Relaxed structures: Bi2Sb2Se3Te3

In a sheet of Bi2Sb2Se3Te3, a fraction x of the Se atoms was replaced by S. Every composition used one cell of 10 atoms with 3 of these sites, and the atoms and the in-plane lattice relaxed.

A sheet of Bi2Sb2Se3Te3, relaxed in PBE:
10
Lattice="7.3783 0 0 0 4.255 0 0 0 20.2127" pbc="T T F"
Te 1.321 2.127 6.456
Se 4.817 0 6.559
Bi 6.054 2.127 8.086
Sb 2.548 0 8.179
Te 0 0 10.106
Se 3.689 2.127 10.106
Sb 4.83 0 12.034
Bi 1.324 2.127 12.127
Se 2.561 0 13.654
Te 6.058 2.127 13.757

A sheet of Bi2Sb2Se2STe3, relaxed in PBE:
10
Lattice="7.3408 0 0 0 4.2376 0 0 0 20.2347" pbc="T T F"
Te 1.326 2.119 6.422
S 4.777 0 6.734
Sb 2.578 0 8.125
Bi 6.008 2.119 8.099
Te 7.327 0 10.09
Se 3.675 2.119 10.106
Sb 4.817 0 12.011
Bi 1.312 2.119 12.152
Se 2.533 0 13.669
Te 6.022 2.119 13.766

A sheet of Bi2Sb2SeS2Te3, relaxed in PBE:
10
Lattice="7.2966 0 0 0 4.2192 0 0 0 20.1925" pbc="T T F"
Te 1.321 2.11 6.399
S 4.766 0 6.712
Sb 2.55 0 8.135
Bi 5.978 2.11 8.069
Te 0 0 10.096
Se 3.648 2.11 10.096
Sb 4.746 0 12.057
Bi 1.318 2.11 12.124
S 2.531 0 13.481
Te 5.975 2.11 13.793

A sheet of Bi2Sb2S3Te3, relaxed in PBE:
10
Lattice="7.2715 0 0 0 4.1986 0 0 0 20.1081" pbc="T T F"
Te 1.316 2.099 6.445
S 4.735 0 6.687
Bi 5.919 2.099 8.066
Sb 2.557 0 8.176
Te 0 0 10.054
S 3.636 2.099 10.054
Sb 4.714 0 11.932
Bi 1.353 2.099 12.042
S 2.537 0 13.421
Te 5.955 2.099 13.664
